Crystal record: Pb4HgS4Se (Cm)

This crystal was modelled from Pb4CdS4Se (Cm; itself made from PbS by substitution) by replacing Cd by Hg.

How was it computed?
Structure relaxed by PBEsol in the program VASP. Also run on that structure: the hybrid HSE06@PBE (GPAW). Relaxed separately: the machine-learned potential PET-OMat-S.

Computing times, on virtual CPUs of a shared server
Method | k-points | One run
PBEsol (VASP) | 6×6×6 | not given
GLLB-SC (GPAW) | 6×6×6 | 6 min on 8 CPUs
HSE06@PBE (GPAW) | 3×3×3 | 11 min on 4 CPUs
PET-OMat-S | n/a | under 1 s on 1 CPU
One run is the wall time to compute the 10-atom cell from scratch, at fixed geometry with those k-points, plus any analysis of its bands, orbitals and charges, which differs between methods.

The HSE06@PBE k-mesh misses a band edge, which was reached by a step of 0.15 eV along the PBEsol bands. Spin-orbit coupling is left out of the properties listed below, though the crystal holds Hg and Pb. The formation energy's elemental references include the S8 molecule.

Where are the atoms?
The crystal is monoclinic (Cm). Its primitive cell in POSCAR format:
Pb4HgS4Se
1.0
0 -4.2322 0
-7.0463 2.1161 0.207
-1.6631 2.1161 -8.7033
S Se Hg Pb
4 1 1 4
Direct
0.5918 0.2643 0.9194
0.2029 0.1059 0.2999
0.8033 0.9227 0.6839
0.366 0.6674 0.0646
0.0302 0.5274 0.533
0.2043 0.6056 0.8031
0.9971 0.9973 0.9969
0.61 0.8188 0.4011
0.7932 0.3962 0.1903
0.4011 0.1944 0.6079

What does the calculation predict?
Property | PBEsol | HSE06@PBE | PET-OMat-S
Band gap (eV) | 0.42 | 1.01 | n/a
Formation energy (eV/atom) | −0.444 | n/a | −0.453
Volume per atom (Å³) | 26.10 | n/a | 28.66
Bulk modulus (GPa) | n/a | n/a | 23

In PBEsol the gap is indirect; the valence edge is mainly S p and Pb s; the conduction edge is mainly Pb p and Hg s.

What is known of its stability?
At 0 K, PET-OMat-S finds no imaginary vibration in a supercell of 80 atoms.